Crystal record: Al4PN2Sb (P3m1)

Al4PN2Sb was built from Al4PAs2Sb (P3m1; itself made from AlAs by substitution) by replacing As by N.

How was it computed?
Structure relaxed by PBE in the program VASP. Relaxed separately: the machine-learned potential SevenNet-0.

Computing times, on virtual CPUs of a shared server
Method | k-points | One run
PBE (VASP) | 12×12×3 | 55 s on 1 CPU
SevenNet-0 | n/a | under 1 s on 1 CPU
One run is the wall time to compute the 8-atom cell from scratch, at fixed geometry with those k-points, plus any analysis of its bands, orbitals and charges, which differs between methods.

An atom moved by 1.2 Å as the cell relaxed, so its bonds may not be those that it was built with. The cell's proportions changed by 37% as it relaxed. A machine-learned potential finds that this structure, once disturbed, distorts and gains at least 33 meV per atom. The density of states is a broadened average over interpolated bands, and can be 20% or more from the value at the Fermi level itself. The formation energy's elemental references include orthorhombic P.

What does the calculation predict?
Property | PBE | SevenNet-0
Formation energy (eV/atom) | −0.532 | −0.574
Volume per atom (Å³) | 16.38 | 15.88
Bulk modulus (GPa) | n/a | 76
Density of states at E_F (states/eV per atom) | 0.21 | n/a
Highest phonon at Γ (cm⁻¹) | 739 | 652

It has no band gap in PBE.

What is known of its stability?
At 0 K, PBE finds a vibration that is very soft or unstable.

Where are the atoms?
The crystal is trigonal, P3m1 (No. 156), with a = 3.224 Å, c = 14.553 Å. Its sites are Al 1a (0, 0, 0.9996), 1b (1/3, 2/3, 0.1716), 1a (0, 0, 0.5633), 1b (1/3, 2/3, 0.8289); P 1a (0, 0, 0.7387); N 1a (0, 0, 0.1297), 1b (1/3, 2/3, 0.9595); Sb 1b (1/3, 2/3, 0.3606).